KTl2MnF6 (P-1)

The starting structure is that of KMoTl2F6 (Fm-3m), with Mo replaced by Mn.

Method
VASP relaxed the atoms and the lattice in PBE+U, with PBE PAW potentials (F, K_sv, Mn_pv, Tl_d), a 520 eV cutoff, Gaussian smearing of 0.05 eV, U = 3.9 eV on Mn d and 5×5×5 k-points along the computed cell's own vectors. r2SCAN was run once at that geometry, with no U, from the same starting spins. The spins are collinear and spin–orbit coupling is left out, so no moment has an orbital part. An atom's moment is the part within a sphere round it, so the atoms' moments needn't add up to the cell's. In a test, such moments on V to Ni lay typically 0.2 to 0.4 μB from measured ordered moments. In a test, a search of spin orders like the one below ended with antiparallel spins for three in four known antiferromagnets, and with parallel ones for seven in eight ferromagnets.

Computing times, on virtual CPUs of a shared server
Method | k-points | Work | Runs | Total CPU time
PBE+U (VASP) | 5×5×5 | 1 cell of 10 atoms, relaxed | 32 | 14 h
r2SCAN (VASP) | 5×5×5 | 1 cell of 10 atoms, fixed geometry | 1 | 70 min
A total includes any relaxation, mostly from another method's geometry, and further runs for band edges, spin states, other properties or references, whose cells and meshes can differ.

The PBE+U formation energy is against the pure elements, each relaxed by the same method but with no U on Mn. It includes the fitted corrections of Wang et al. (2021) that the Materials Project uses: −0.462 eV for each F and −1.668 eV for each Mn. In a test on known compounds, such values lay typically 0.05 eV per atom from measured enthalpies, and over 0.18 in one case of ten. It doesn't show whether the crystal is stable against other compounds.

Structure
The crystal is triclinic (P-1). Its 10-atom cell in extended XYZ format, in Å:
10
Lattice="-0.0868 4.4227 4.4342 4.7773 -0.1849 4.5323 4.5516 4.2952 0.0408" pbc="T T T"
F 4.758 6.886 4.921
F 4.442 4.721 1.886
F 4.816 3.783 7.102
F 2.04 4.837 4.471
F 4.5 1.618 4.067
F 7.218 3.667 4.517
K 4.629 4.252 4.494
Mn -0.079 4.408 4.424
Tl 6.958 6.326 6.931
Tl 2.301 2.178 2.057

Spin moments in μB, in the same order of atoms:
PBE+U: −0.01 0.00 0.00 0.04 −0.01 0.04 0.00 3.83 0.00 0.00
r2SCAN: 0.01 0.01 0.01 0.05 0.01 0.05 0.00 3.75 0.00 0.00

Results
Net spin moment of the 10-atom cell: PBE+U gives 4.00 μB, r2SCAN gives 4.00 μB
Formation energy: PBE+U gives −2.586 eV/atom
Volume: PBE+U gives 18.68 Å³ per atom

In PBE+U the state given has parallel spins, and a gap at the computed k-points. Its spins started with sizes of 5 μB on Mn. The crystal was first relaxed from a start with parallel spins, and two other patterns of signs were then tried at that geometry. The first state was taken further. The nearest other had antiparallel spins that cancel, and lay 4 meV per atom of Mn above it. So small a difference leaves the true order open. While the symmetry was kept, the lowest of these states had partly filled d levels and no gap. So it was relaxed again with no symmetry, which lets the d orbitals fill otherwise. That lowered it by 66 meV per atom, and gave the structure and values here. The orders weren't compared again. Any distortions of under 0.02 Å were then averaged out. The crystal started in the space group Fm-3m and ended in P-1. That change may belong to this one state at 0 K, and need not be seen in a sample.